Relaxed structures: LiTi2O4

Biaxial strain was applied to LiTi2O4 in the (001) plane. Positive strain is tensile. The atoms and the rest of the lattice relaxed, so that the only stress is the imposed one.

LiTi2O4 (Fd-3m), relaxed in PBE (Quantum ESPRESSO):
{"group": "Fd-3m", "origin": 2, "cell": {"a": 8.44}, "sites": [["Li", "8a", 0.125, 0.125, 0.125], ["O", "32e", 0.0126, 0.0126, 0.7374], ["Ti", "16d", 0, 0, 0.5]]}

LiTi2O4 (Fd-3m), relaxed in PBEsol (CP2K):
{"group": "Fd-3m", "origin": 2, "cell": {"a": 8.383}, "sites": [["Li", "8b", 0.125, 0.125, 0.625], ["O", "32e", 0.0124, 0.0124, 0.2376], ["Ti", "16c", 0, 0, 0]]}

LiTi2O4 (Fd-3m), +1.5% biaxial strain in the (001) plane, relaxed in PBE (Quantum ESPRESSO):
{"group": "I4_1/amd", "origin": 2, "cell": {"a": 6.057, "c": 8.317}, "sites": [["Li", "4a", 0, 0.25, 0.875], ["O", "16h", 0, 0.0294, 0.2599], ["Ti", "8d", 0, 0, 0.5]]}

LiTi2O4 (Fd-3m), +1.5% biaxial strain in the (001) plane, relaxed in PBEsol (CP2K):
{"group": "I4_1/amd", "origin": 2, "cell": {"a": 6.016, "c": 8.251}, "sites": [["Li", "4a", 0, 0.25, 0.875], ["O", "16h", 0, 0.0295, 0.2593], ["Ti", "8d", 0, 0, 0.5]]}

LiTi2O4 (Fd-3m), +3% biaxial strain in the (001) plane, relaxed in PBE (Quantum ESPRESSO):
{"group": "I4_1/amd", "origin": 2, "cell": {"a": 6.147, "c": 8.193}, "sites": [["Li", "4a", 0, 0.25, 0.875], ["O", "16h", 0, 0.0334, 0.2572], ["Ti", "8d", 0, 0, 0.5]]}

LiTi2O4 (Fd-3m), +3% biaxial strain in the (001) plane, relaxed in PBEsol (CP2K):
{"group": "I4_1/amd", "origin": 2, "cell": {"a": 6.105, "c": 8.119}, "sites": [["Li", "4b", 0, 0.25, 0.375], ["O", "16h", 0, 0.0338, 0.7564], ["Ti", "8c", 0, 0, 0]]}

LiTi2O4 (Fd-3m), +4.5% biaxial strain in the (001) plane, relaxed in PBE (Quantum ESPRESSO):
{"group": "I4_1/amd", "origin": 2, "cell": {"a": 6.236, "c": 8.069}, "sites": [["Li", "4a", 0, 0.25, 0.875], ["O", "16h", 0, 0.0371, 0.2547], ["Ti", "8d", 0, 0, 0.5]]}

LiTi2O4 (Fd-3m), +4.5% biaxial strain in the (001) plane, relaxed in PBEsol (CP2K):
{"group": "I4_1/amd", "origin": 2, "cell": {"a": 6.194, "c": 7.988}, "sites": [["Li", "4a", 0, 0.25, 0.875], ["O", "16h", 0, 0.0377, 0.2535], ["Ti", "8d", 0, 0, 0.5]]}

LiTi2O4 (Fd-3m), +4.5% biaxial strain in the (001) plane, other dimensions held, relaxed in PBE (Quantum ESPRESSO):
{"group": "I4_1/amd", "origin": 2, "cell": {"a": 6.236, "c": 8.44}, "sites": [["Li", "4a", 0, 0.25, 0.875], ["O", "16h", 0, 0.0353, 0.2616], ["Ti", "8d", 0, 0, 0.5]]}

LiTi2O4 (Fd-3m), +4.5% biaxial strain in the (001) plane, other dimensions held, relaxed in PBEsol (CP2K):
{"group": "I4_1/amd", "origin": 2, "cell": {"a": 6.194, "c": 8.383}, "sites": [["Li", "4a", 0, 0.25, 0.875], ["O", "16h", 0, 0.0356, 0.2613], ["Ti", "8d", 0, 0, 0.5]]}
